Ti7W6 (R-3m)

Ti7W6 was built from Ti7Cr6 (R-3m) by replacing Cr by W.

Method
We optimised the atoms and lattice with plane-wave r2SCAN in VASP, keeping the symmetry. For comparison we relaxed it with PBEsol (GPAW) and the machine-learned potential SevenNet-l3i5.

Computing times, on virtual CPUs of a shared Intel Xeon server
Method | k-points | One run
r2SCAN (VASP) | 7×7×7 | not given
r2SCAN (GPAW) | 7×7×7 | 44 min on 8 CPUs
PBEsol (GPAW) | 7×7×7 | 12 min on 8 CPUs
SCAN+rVV10 (VASP) | 7×7×7 | not given
r2SCAN+rVV10 (VASP) | 7×7×7 | not given
SevenNet-l3i5 | n/a | 1 s on 1 CPU
One run is the wall time to compute the 13-atom cell from scratch, at fixed geometry with those k-points, plus any analysis of its bands, orbitals and charges, which differs between methods.

The density of states is a broadened average over interpolated bands, and can be 20% or more from the value at the Fermi level itself.

Structure
The crystal is trigonal, R-3m (No. 166, hexagonal axes), with a = 5.213 Å, c = 28.145 Å. Its sites are Ti 3a (0, 0, 0), 6c (0, 0, 0.1676), 6c (0, 0, 0.3520), 6c (0, 0, 0.4575); W 18h (0.3355, 0.1677, 0.0776).

Properties
Property | r2SCAN | PBEsol | SevenNet-l3i5
Formation energy (eV/atom) | 0.066 | 0.061 | −0.001
Volume per atom (Å³) | 16.98 | 16.59 | 17.47
Bulk modulus (GPa) | n/a | n/a | 164
Density of states within 0.4 eV of E_F (states/eV per atom) | 1.08 | 1.12 | n/a

It has no band gap in r2SCAN, and the states at the Fermi level are mainly Ti d and W d.

Stability
At 0 K, SevenNet-l3i5 finds no imaginary vibration in a supercell of 52 atoms. In r2SCAN it is unstable against its elements.